Relaxed structures: NiSi3P4

In NiSi3P4, every Si atom was replaced by C, Sn or Pb. Each began in the structure of NiSi3P4, and the atoms and the lattice relaxed within its symmetry.

NiPb3P4 (I-42m), relaxed in PBEsol (VASP):
{"group": "I-42m", "cell": {"a": 5.826, "c": 11.719}, "sites": [["Ni", "2a", 0, 0, 0], ["P", "8i", 0.2117, 0.2117, 0.8921], ["Pb", "2b", 0, 0, 0.5], ["Pb", "4d", 0, 0.5, 0.25]]}
